Relaxed structures: ZrSSe

A uniaxial stress strained ZrSSe along [11-20]. Positive strain is tensile. The atoms and the rest of the lattice relaxed, so that the only stress is the imposed one.

ZrSSe (P3m1), -2.4% uniaxial strain along [11-20], relaxed in PBE+D3(BJ) (VASP):
{"group": "Cm", "cell": {"a": 6.415, "b": 3.598, "c": 5.906, "beta": 90.44}, "sites": [["S", "2a", 0.3325, 0, 0.2547], ["Se", "2a", 0.1668, 0.5, 0.7319], ["Zr", "2a", 0.0006, 0, 0.0134]]}

ZrSSe (P3m1), -1.2% uniaxial strain along [11-20], relaxed in PBE+D3(BJ) (VASP):
{"group": "Cm", "cell": {"a": 6.4, "b": 3.642, "c": 5.896, "beta": 90.23}, "sites": [["S", "2a", 0.333, 0, 0.2537], ["Se", "2a", 0.1667, 0.5, 0.7328], ["Zr", "2a", 0.0003, 0, 0.0135]]}

ZrSSe (P3m1), +1.2% uniaxial strain along [11-20], relaxed in PBE+D3(BJ) (VASP):
{"group": "Cm", "cell": {"a": 6.369, "b": 3.731, "c": 5.874, "beta": 90.24}, "sites": [["S", "2a", 0.1664, 0.5, 0.2518], ["Se", "2a", 0.3333, 0, 0.7344], ["Zr", "2a", 0.0003, 0, 0.0138]]}

ZrSSe (P3m1), +2.4% uniaxial strain along [11-20], relaxed in PBE+D3(BJ) (VASP):
{"group": "Cm", "cell": {"a": 6.353, "b": 3.775, "c": 5.861, "beta": 90.5}, "sites": [["S", "2a", 0.1661, 0.5, 0.2509], ["Se", "2a", 0.3332, 0, 0.7352], ["Zr", "2a", 0.0006, 0, 0.014]]}

ZrSSe (P3m1), +2.4% uniaxial strain along [11-20], other dimensions held, relaxed in PBE+D3(BJ) (VASP):
{"group": "Cm", "cell": {"a": 6.385, "b": 3.775, "c": 5.885, "beta": 90.0}, "sites": [["S", "2a", 0.1647, 0.5, 0.7507], ["Se", "2a", 0.3349, 0, 0.2633], ["Zr", "2a", 0.0005, 0, 0.986]]}
